Mo2Ni3Si (P63/mmc)

The starting structure is Materials Project mp-1219280.

VASP relaxed the atoms and the lattice in PBE, with PBE PAW potentials (Si, Ni_pv, Mo_pv), a 520 eV cutoff, Gaussian smearing of 0.1 eV and 7×7×4 k-points along the computed cell's own vectors. The spins are collinear and spin–orbit coupling is left out, so no moment has an orbital part. An atom's moment is the part within a sphere round it, so the atoms' moments needn't add up to the cell's.

Computing times, on virtual CPUs of a shared server
Method | k-points | Work | Runs | Total CPU time
PBE (VASP) | 7×7×4 | 1 cell of 12 atoms, relaxed | 6 | 2.6 h
A total includes any relaxation, mostly from another method's geometry, and further runs for band edges, spin states, other properties or references, whose cells and meshes can differ.

The PBE formation energy is against the pure elements, each relaxed by the same method, and has no fitted corrections. In a test on known compounds, such values lay typically 0.05 eV per atom from measured enthalpies, and over 0.18 in one case of ten. It doesn't show whether the crystal is stable against other compounds.

The crystal is hexagonal, P63/mmc (No. 194), with a = 4.744 Å, c = 7.529 Å. These and the sites are of the conventional cell, and the computed one has 12 atoms.

Element | Site | Position | Spin moment in PBE (μB)
Si | 2a | 0, 0, 0 | 0.00
Ni | 6h | 0.3389, 0.1695, 1/4 | 0.00
Mo | 4f | 1/3, 2/3, 0.0647 | 0.00

Property | Method and value
Net spin moment of the 12-atom cell | PBE gives 0.00 μB
Formation energy | PBE gives −0.336 eV/atom
Volume | PBE gives 12.23 Å³ per atom

In PBE the state given has no atom with a moment of 0.1 μB or more, and no gap or one of under 0.1 eV. Its spins started with sizes of 1.5 μB on Ni. The crystal was first relaxed from a start with parallel spins, and two other patterns of signs were then tried at that geometry. Both ended with much the same moments as the first. An order that wasn't tried may lie lower. The relaxation kept the symmetry of the atoms and their starting spins. Any distortions of under 0.02 Å were then averaged out.

The measured lattice constant a is 4.745 Å (quoted by Zamulaeva et al., 2022), while PBE gives 4.744 Å. The measured lattice constant c is 7.578 Å (quoted by Zamulaeva et al., 2022), while PBE gives 7.529 Å.